SbPbO2 (P63/mmc)

SbPbO2 was built from AuPbO2 (P63/mmc) by replacing Au by Sb.

VASP relaxed the cell in PBE, with PBE PAW potentials (O, Sb, Pb_d), a 520 eV cutoff, Gaussian smearing of 0.1 eV. A copy was also relaxed with the machine-learned potential MACE-MPA-0.

Computing times, on virtual CPUs of a shared server
Method | k-points | One run
PBE (VASP) | 11×11×3 | 2.4 min on 1 CPU
TPSS (VASP) | 11×11×3 | 22 min on 1 CPU
MACE-MPA-0 | n/a | under 1 s on 1 CPU
One run is the wall time to compute the 8-atom cell from scratch, at fixed geometry with those k-points, plus any analysis of its bands, orbitals and charges, which differs between methods.

A machine-learned potential finds that this structure, once disturbed, distorts and gains at least 171 meV per atom. The density of states is a broadened average over interpolated bands, and can be 20% or more from the value at the Fermi level itself.

Property | PBE | MACE-MPA-0
Formation energy (eV/atom) | −0.835 | −0.913
Volume per atom (Å³) | 19.51 | 19.13
Density of states at E_F (states/eV per atom) | 0.32 | n/a

It has no band gap in PBE.

At 0 K, MACE-MPA-0 finds it unstable, with imaginary vibration at the zone centre (down to 43i cm⁻¹).

data_SbPbO2
_symmetry_space_group_name_H-M 'P63/mmc'
_symmetry_Int_Tables_number 194
_cell_length_a 3.572
_cell_length_b 3.572
_cell_length_c 14.125
_cell_angle_alpha 90
_cell_angle_beta 90
_cell_angle_gamma 120
loop_
_atom_site_label
_atom_site_fract_x
_atom_site_fract_y
_atom_site_fract_z
O1 0.3333 0.6667 0.1012
Sb1 0.3333 0.6667 0.25
Pb1 0 0 0